Sn5S3Se7 (P3m1)

The starting structure is that of SnSe2 (P-3m1), with 3/10 of the Se replaced by S in one ordered arrangement.

How was it computed?
r2SCAN+D3(BJ): meta-GGA DFT (VASP), gave the structure
HSE06@PBE: hybrid DFT (GPAW), at the r2SCAN+D3(BJ) geometry

Computing times, on virtual CPUs of a shared Intel Xeon server
Method | k-points | One run
r2SCAN+D3(BJ) (VASP) | 8×8×1 | not given
r2SCAN+D3(BJ) (GPAW) | 8×8×1 | 17 min on 8 CPUs
r2SCAN+rVV10 (VASP) | 8×8×1 | not given
HSE06@PBE (GPAW) | 4×4×1 | 3 min on 4 CPUs
One run is the wall time to compute the 15-atom cell from scratch, at fixed geometry with those k-points, plus any analysis of its bands, orbitals and charges, which differs between methods.

The formation energy's elemental references include the S8 molecule.

What does the calculation predict?
Property | Method and value
Band gap (eV) | r2SCAN+D3(BJ) gives 0.97, HSE06@PBE gives 1.29
Formation energy (eV/atom) | r2SCAN+D3(BJ) gives −0.472
Volume per atom (Å³) | r2SCAN+D3(BJ) gives 25.26
Harmonic-mean electron mass (m_e) | r2SCAN+D3(BJ) gives 0.395

In r2SCAN+D3(BJ) the gap is indirect; the valence edge is mainly Se p; the conduction edge is mainly Sn s and Se p. Local-orbital LDA in the program CP2K disagrees on the band gap, giving 0.34 eV. Rev-vdW-DF2 in the program VASP disagrees on the band gap, giving 0.50 eV.

What is known of its stability?
At 0 K, the machine-learned potential SevenNet-0+D3(BJ) finds no imaginary vibration in a supercell of 60 atoms.

Where are the atoms?
The crystal is trigonal (P3m1). Its primitive cell in extended XYZ format, in Å:
15
Lattice="-1.8882 3.2704 0 -1.8882 -3.2704 0 0 0 30.6797" pbc="T T T"
S -1.888 -1.09 7.783
S -1.888 1.09 16.73
S -1.888 -1.09 13.82
Se -1.888 1.09 4.769
Se -1.888 -1.09 1.651
Se -1.888 1.09 10.809
Se -1.888 1.09 22.858
Se -1.888 -1.09 19.741
Se -1.888 1.09 29.15
Se -1.888 -1.09 26.039
Sn 0 0 0.06
Sn 0 0 6.352
Sn 0 0 12.391
Sn 0 0 18.157
Sn 0 0 24.447